Relaxed structures: TiRuZn

One point defect at a time was put into TiRuZn: Zn vacancy; Ru vacancy; Zn-on-Ru antisite. The perfect cell has 27 atoms. Its lattice was held, and the atoms relaxed.

TiRuZn (I4mm), relaxed in r2SCAN:
{"group": "I4mm", "cell": {"a": 3.178, "c": 8.523}, "sites": [["Ru", "2a", 0, 0, 0.3521], ["Ti", "2a", 0, 0, 0.0008], ["Zn", "2a", 0, 0, 0.6808]]}

TiRuZn (I4mm), relaxed in PBEsol:
{"group": "I4mm", "cell": {"a": 3.16, "c": 8.474}, "sites": [["Ru", "2a", 0, 0, 0.3526], ["Ti", "2a", 0, 0, 0.0008], ["Zn", "2a", 0, 0, 0.6804]]}

A neutral Zn vacancy in TiRuZn (I4mm), 27-atom cell, relaxed in r2SCAN:
{"group": "I4mm", "cell": {"a": 9.534, "c": 8.523}, "sites": [["Ru", "2a", 0, 0, 0.3546], ["Ru", "8c", 0.1744, 0.1744, 0.8449], ["Ru", "8d", 0, 0.3311, 0.3585], ["Ti", "2a", 0, 0, 0.9574], ["Ti", "8c", 0.1619, 0.1619, 0.5127], ["Ti", "8d", 0, 0.3316, 0], ["Zn", "8c", 0.1594, 0.1594, 0.1778], ["Zn", "8d", 0, 0.3395, 0.6837]]}

A neutral Zn vacancy in TiRuZn (I4mm), 27-atom cell, relaxed in PBEsol:
{"group": "I4mm", "cell": {"a": 9.479, "c": 8.474}, "sites": [["Ru", "2a", 0, 0, 0.3567], ["Ru", "8c", 0.1751, 0.1751, 0.8445], ["Ru", "8d", 0, 0.3307, 0.3591], ["Ti", "2a", 0, 0, 0.9546], ["Ti", "8c", 0.1616, 0.1616, 0.5141], ["Ti", "8d", 0, 0.3314, 0.9999], ["Zn", "8c", 0.1585, 0.1585, 0.1769], ["Zn", "8d", 0, 0.3403, 0.6834]]}

A neutral Ru vacancy in TiRuZn (I4mm), 27-atom cell, relaxed in r2SCAN:
{"group": "I4mm", "cell": {"a": 9.534, "c": 8.523}, "sites": [["Ru", "8c", 0.1673, 0.1673, 0.5252], ["Ru", "8d", 0, 0.3309, 0.0162], ["Ti", "2a", 0, 0, 0.6785], ["Ti", "8c", 0.1604, 0.1604, 0.1575], ["Ti", "8d", 0, 0.3359, 0.6712], ["Zn", "2a", 0, 0, 0.3557], ["Zn", "8c", 0.1732, 0.1732, 0.8448], ["Zn", "8d", 0, 0.3278, 0.3476]]}

A neutral Ru vacancy in TiRuZn (I4mm), 27-atom cell, relaxed in PBEsol:
{"group": "I4mm", "cell": {"a": 9.479, "c": 8.474}, "sites": [["Ru", "8c", 0.1674, 0.1674, 0.5258], ["Ru", "8d", 0, 0.3313, 0.0166], ["Ti", "2a", 0, 0, 0.6789], ["Ti", "8c", 0.16, 0.16, 0.1572], ["Ti", "8d", 0, 0.336, 0.6711], ["Zn", "2a", 0, 0, 0.3559], ["Zn", "8c", 0.1731, 0.1731, 0.8444], ["Zn", "8d", 0, 0.3277, 0.3471]]}

A neutral Zn-on-Ru antisite in TiRuZn (I4mm), 27-atom cell, relaxed in r2SCAN:
{"group": "I4mm", "cell": {"a": 9.534, "c": 8.523}, "sites": [["Ru", "8c", 0.1681, 0.1681, 0.5203], ["Ru", "8d", 0, 0.3291, 0.0224], ["Ti", "2a", 0, 0, 0.6598], ["Ti", "8c", 0.1652, 0.1652, 0.1693], ["Ti", "8d", 0, 0.3351, 0.6702], ["Zn", "2a", 0, 0, 0.3521], ["Zn", "2a", 0, 0, 0.9833], ["Zn", "8c", 0.1691, 0.1691, 0.8447], ["Zn", "8d", 0, 0.3341, 0.3501]]}

A neutral Zn-on-Ru antisite in TiRuZn (I4mm), 27-atom cell, relaxed in PBEsol:
{"group": "I4mm", "cell": {"a": 9.479, "c": 8.474}, "sites": [["Ru", "8c", 0.1679, 0.1679, 0.5208], ["Ru", "8d", 0, 0.329, 0.0225], ["Ti", "2a", 0, 0, 0.6609], ["Ti", "8c", 0.1652, 0.1652, 0.1689], ["Ti", "8d", 0, 0.3352, 0.6703], ["Zn", "2a", 0, 0, 0.3516], ["Zn", "2a", 0, 0, 0.9848], ["Zn", "8c", 0.1696, 0.1696, 0.8442], ["Zn", "8d", 0, 0.3339, 0.3498]]}
